Relaxed structures: Ni2GeSi

Films of Ni2GeSi with (010) faces were cut to different thicknesses. Each has the bulk's composition, and bare surfaces. Indices refer to the conventional cell of the ordered crystal (Pmc21). The in-plane lattice was held at the bulk's, and all atoms relaxed.

The (010) surface of Ni2GeSi (Pmc21), 5.7 Å film, relaxed in PBE (VASP):
8
Lattice="5.294 0 0 0 3.4148 0 0 0 18.0031" pbc="T T F"
Ni 2.751 0 6.857
Ge 4.371 1.707 6.992
Si 0.918 0 8.14
Ni 2.548 1.707 8.683
Ni 5.195 1.707 9.32
Si 3.565 0 9.864
Ge 1.724 1.707 11.012
Ni 0.104 0 11.146
